Relaxed structures: UAu2Sn

A uniaxial stress strained UAu2Sn along [1-100]. Positive strain is tensile. The atoms and the rest of the lattice relaxed, so that the only stress is the imposed one.

UAu2Sn (R-3m), +0.75% uniaxial strain along [1-100], spin-polarized, relaxed in PBEsol:
{"group": "C2/m", "cell": {"a": 8.512, "b": 4.891, "c": 4.892, "beta": 124.61}, "sites": [["Au", "4i", 0.2491, 0, 0.7517], ["Sn", "2a", 0, 0, 0], ["U", "2d", 0, 0.5, 0.5]]}

UAu2Sn (R-3m), +1.5% uniaxial strain along [1-100], spin-polarized, relaxed in PBEsol:
{"group": "C2/m", "cell": {"a": 8.537, "b": 4.866, "c": 4.878, "beta": 124.1}, "sites": [["Au", "4i", 0.2492, 0, 0.7523], ["Sn", "2a", 0, 0, 0], ["U", "2d", 0, 0.5, 0.5]]}

UAu2Sn (R-3m), +2.25% uniaxial strain along [1-100], spin-polarized, relaxed in PBEsol:
{"group": "C2/m", "cell": {"a": 8.566, "b": 4.841, "c": 4.864, "beta": 123.6}, "sites": [["Au", "4i", 0.2493, 0, 0.7528], ["Sn", "2a", 0, 0, 0], ["U", "2d", 0, 0.5, 0.5]]}

UAu2Sn (R-3m), +2.25% uniaxial strain along [1-100], other dimensions held, spin-polarized, relaxed in PBEsol:
{"group": "C2/m", "cell": {"a": 8.511, "b": 4.915, "c": 4.942, "beta": 124.11}, "sites": [["Au", "4i", 0.2495, 0, 0.7539], ["Sn", "2a", 0, 0, 0], ["U", "2d", 0, 0.5, 0.5]]}
